Relaxed structures: C7H4Br2Se

In C7H4Br2Se, every Br atom was replaced by F, Cl or I. Each began in the structure of C7H4Br2Se, and the atoms and the lattice relaxed within its symmetry.

C7H4Br2Se (P21/m), relaxed in r2SCAN+D3(BJ):
{"group": "P2_1/m", "cell": {"a": 4.027, "b": 13.776, "c": 7.242, "beta": 95.74}, "sites": [["Br", "4f", 0.1414, 0.0439, 0.7919], ["C", "2e", 0.1424, 0.25, 0.7455], ["C", "4f", 0.2246, 0.1597, 0.66], ["C", "4f", 0.3537, 0.1391, 0.4951], ["C", "4f", 0.453, 0.2003, 0.3566], ["H", "4f", 0.379, 0.0628, 0.4656], ["H", "4f", 0.4601, 0.6639, 0.7623], ["Se", "2e", 0.0563, 0.75, 0.0384]]}

C7H4Br2Se (P21/m), relaxed in r2SCAN+D3(BJ)-ATM:
{"group": "P2_1/m", "cell": {"a": 4.051, "b": 13.828, "c": 7.25, "beta": 95.63}, "sites": [["Br", "4f", 0.1412, 0.0446, 0.7908], ["C", "2e", 0.142, 0.25, 0.7444], ["C", "4f", 0.2243, 0.16, 0.6591], ["C", "4f", 0.3533, 0.1395, 0.4944], ["C", "4f", 0.4521, 0.2005, 0.356], ["H", "4f", 0.379, 0.0634, 0.4651], ["H", "4f", 0.4615, 0.6643, 0.7628], ["Se", "2e", 0.0572, 0.75, 0.0401]]}

C7H4Br2Se (P21/m), relaxed in HSE06+D3(BJ):
{"group": "P2_1/m", "cell": {"a": 4.028, "b": 13.734, "c": 7.216, "beta": 95.44}, "sites": [["Br", "4f", 0.1445, 0.0444, 0.7927], ["C", "2e", 0.1425, 0.25, 0.7447], ["C", "4f", 0.2246, 0.1593, 0.6595], ["C", "4f", 0.3516, 0.139, 0.4939], ["C", "4f", 0.4497, 0.2004, 0.3543], ["H", "4f", 0.3769, 0.0625, 0.4638], ["H", "4f", 0.4643, 0.664, 0.7654], ["Se", "2e", 0.0579, 0.75, 0.0402]]}

C7H4F2Se (P21/m), relaxed in rVV10:
{"group": "P2_1/m", "cell": {"a": 4.011, "b": 12.821, "c": 7.293, "beta": 94.68}, "sites": [["C", "2e", 0.1305, 0.25, 0.6228], ["C", "4f", 0.2114, 0.1537, 0.538], ["C", "4f", 0.3405, 0.129, 0.3736], ["C", "4f", 0.4437, 0.196, 0.2358], ["F", "4f", 0.1447, 0.0679, 0.6396], ["H", "4f", 0.3628, 0.0457, 0.3484], ["H", "4f", 0.4654, 0.6576, 0.8839], ["Se", "2e", 0.0683, 0.75, 0.1566]]}

C7H4F2Se (P21/m), relaxed in r2SCAN+D3(BJ)-ATM:
{"group": "P2_1/m", "cell": {"a": 4.075, "b": 12.838, "c": 7.294, "beta": 94.78}, "sites": [["C", "2e", 0.1261, 0.25, 0.6208], ["C", "4f", 0.2081, 0.1543, 0.5372], ["C", "4f", 0.3396, 0.1302, 0.375], ["C", "4f", 0.4435, 0.1964, 0.2389], ["F", "4f", 0.1403, 0.07, 0.6355], ["H", "4f", 0.3616, 0.0473, 0.3509], ["H", "4f", 0.466, 0.6583, 0.8795], ["Se", "2e", 0.0723, 0.75, 0.1639]]}

C7H4F2Se (P21/m), relaxed in HSE06+D3(BJ):
{"group": "P2_1/m", "cell": {"a": 4.095, "b": 12.892, "c": 7.263, "beta": 94.08}, "sites": [["C", "2e", 0.1287, 0.25, 0.6215], ["C", "4f", 0.21, 0.1546, 0.5374], ["C", "4f", 0.34, 0.131, 0.3741], ["C", "4f", 0.4428, 0.1969, 0.2368], ["F", "4f", 0.144, 0.0714, 0.6365], ["H", "4f", 0.3628, 0.0485, 0.3494], ["H", "4f", 0.4672, 0.659, 0.8826], ["Se", "2e", 0.07, 0.75, 0.1625]]}

C7H4Cl2Se (P21/m), relaxed in rVV10:
{"group": "P2_1/m", "cell": {"a": 3.882, "b": 12.886, "c": 7.506, "beta": 94.34}, "sites": [["C", "2e", 0.1005, 0.25, 0.7681], ["C", "4f", 0.1767, 0.1527, 0.6826], ["C", "4f", 0.2917, 0.1309, 0.5159], ["C", "4f", 0.3873, 0.1965, 0.3779], ["Cl", "4f", 0.1111, 0.0396, 0.8052], ["H", "4f", 0.3083, 0.0485, 0.486], ["H", "4f", 0.4692, 0.1573, 0.2593], ["Se", "2e", 0.0914, 0.75, 0.013]]}

C7H4Cl2Se (P21/m), relaxed in r2SCAN+D3(BJ)-ATM:
{"group": "P2_1/m", "cell": {"a": 3.922, "b": 12.83, "c": 7.572, "beta": 92.32}, "sites": [["C", "2e", 0.0865, 0.25, 0.7614], ["C", "4f", 0.1714, 0.1529, 0.6774], ["C", "4f", 0.2753, 0.1311, 0.5093], ["C", "4f", 0.3471, 0.1966, 0.3679], ["Cl", "4f", 0.1278, 0.0412, 0.8034], ["H", "4f", 0.2985, 0.0489, 0.481], ["H", "4f", 0.4121, 0.1577, 0.2468], ["Se", "2e", 0.122, 0.75, 0.0277]]}

C7H4Cl2Se (P21/m), relaxed in HSE06+D3(BJ):
{"group": "P2_1/m", "cell": {"a": 3.923, "b": 12.86, "c": 7.523, "beta": 92.37}, "sites": [["C", "2e", 0.0895, 0.25, 0.7609], ["C", "4f", 0.1742, 0.1531, 0.6769], ["C", "4f", 0.2789, 0.1317, 0.5089], ["C", "4f", 0.3512, 0.197, 0.3667], ["Cl", "4f", 0.1296, 0.0425, 0.8032], ["H", "4f", 0.303, 0.0497, 0.4802], ["H", "4f", 0.4164, 0.1582, 0.245], ["Se", "2e", 0.1183, 0.75, 0.0284]]}

C7H4I2Se (P21/m), relaxed in rVV10:
{"group": "P2_1/m", "cell": {"a": 4.201, "b": 14.838, "c": 7.068, "beta": 97.4}, "sites": [["C", "2e", 0.1525, 0.25, 0.7195], ["C", "4f", 0.2391, 0.1654, 0.6376], ["C", "4f", 0.3759, 0.1458, 0.4738], ["C", "4f", 0.4774, 0.2034, 0.3349], ["H", "4f", 0.4105, 0.0745, 0.4455], ["H", "4f", 0.4302, 0.6697, 0.7841], ["I", "4f", 0.1464, 0.045, 0.7891], ["Se", "2e", 0.0591, 0.75, 0.065]]}

C7H4I2Se (P21/m), relaxed in r2SCAN+D3(BJ)-ATM:
{"group": "P2_1/m", "cell": {"a": 4.258, "b": 14.903, "c": 7.079, "beta": 97.2}, "sites": [["C", "2e", 0.1523, 0.25, 0.7193], ["C", "4f", 0.2407, 0.1662, 0.6384], ["C", "4f", 0.3766, 0.1471, 0.4759], ["C", "4f", 0.4754, 0.204, 0.3375], ["H", "4f", 0.4117, 0.0765, 0.4486], ["H", "4f", 0.4351, 0.6706, 0.7811], ["I", "4f", 0.1512, 0.0478, 0.7878], ["Se", "2e", 0.0596, 0.75, 0.0714]]}

C7H4I2Se (P21/m), relaxed in HSE06+D3(BJ):
{"group": "P2_1/m", "cell": {"a": 4.194, "b": 14.7, "c": 7.037, "beta": 97.16}, "sites": [["C", "2e", 0.1523, 0.25, 0.719], ["C", "4f", 0.2397, 0.1649, 0.6376], ["C", "4f", 0.3756, 0.1459, 0.4742], ["C", "4f", 0.4748, 0.2036, 0.3347], ["H", "4f", 0.4109, 0.0744, 0.446], ["H", "4f", 0.4353, 0.6697, 0.7847], ["I", "4f", 0.1501, 0.0462, 0.7878], ["Se", "2e", 0.0574, 0.75, 0.0698]]}

C7H4I2Se (P21/m), held on the lattice of C7H4Br2Se, relaxed in r2SCAN+D3(BJ):
{"group": "P2_1/m", "cell": {"a": 4.05, "b": 13.799, "c": 7.203, "beta": 96.02}, "sites": [["C", "2e", 0.1416, 0.25, 0.7224], ["C", "4f", 0.2329, 0.1603, 0.6405], ["C", "4f", 0.3693, 0.14, 0.4773], ["C", "4f", 0.4565, 0.2004, 0.3349], ["H", "4f", 0.4095, 0.0642, 0.4508], ["H", "4f", 0.462, 0.664, 0.7856], ["I", "4f", 0.143, 0.0338, 0.789], ["Se", "2e", 0.0705, 0.75, 0.0651]]}

C7H4I2Se (P21/m), held on the lattice of C7H4Br2Se, relaxed in rVV10:
{"group": "P2_1/m", "cell": {"a": 4.015, "b": 13.701, "c": 7.253, "beta": 96.04}, "sites": [["C", "2e", 0.1491, 0.25, 0.7264], ["C", "4f", 0.2359, 0.1594, 0.6432], ["C", "4f", 0.3732, 0.1387, 0.48], ["C", "4f", 0.4646, 0.1998, 0.3384], ["H", "4f", 0.4118, 0.0618, 0.4527], ["H", "4f", 0.4507, 0.6629, 0.7816], ["I", "4f", 0.1388, 0.0304, 0.7902], ["Se", "2e", 0.0577, 0.75, 0.0549]]}

C7H4I2Se (P21/m), held on the lattice of C7H4Br2Se, relaxed in r2SCAN+D3(BJ)-ATM:
{"group": "P2_1/m", "cell": {"a": 4.066, "b": 13.849, "c": 7.22, "beta": 95.76}, "sites": [["C", "2e", 0.1415, 0.25, 0.7222], ["C", "4f", 0.2325, 0.1606, 0.6404], ["C", "4f", 0.3678, 0.1403, 0.4771], ["C", "4f", 0.455, 0.2006, 0.3349], ["H", "4f", 0.4075, 0.0647, 0.4504], ["H", "4f", 0.4637, 0.6643, 0.7855], ["I", "4f", 0.1436, 0.0345, 0.7888], ["Se", "2e", 0.0707, 0.75, 0.0656]]}

C7H4I2Se (P21/m), held on the lattice of C7H4Br2Se, relaxed in HSE06+D3(BJ):
{"group": "P2_1/m", "cell": {"a": 4.051, "b": 13.758, "c": 7.181, "beta": 95.67}, "sites": [["C", "2e", 0.1425, 0.25, 0.7226], ["C", "4f", 0.2326, 0.1599, 0.6406], ["C", "4f", 0.3678, 0.1399, 0.4769], ["C", "4f", 0.4556, 0.2005, 0.334], ["H", "4f", 0.4072, 0.0638, 0.4494], ["H", "4f", 0.4632, 0.664, 0.7871], ["I", "4f", 0.1431, 0.0341, 0.7896], ["Se", "2e", 0.0691, 0.75, 0.0651]]}
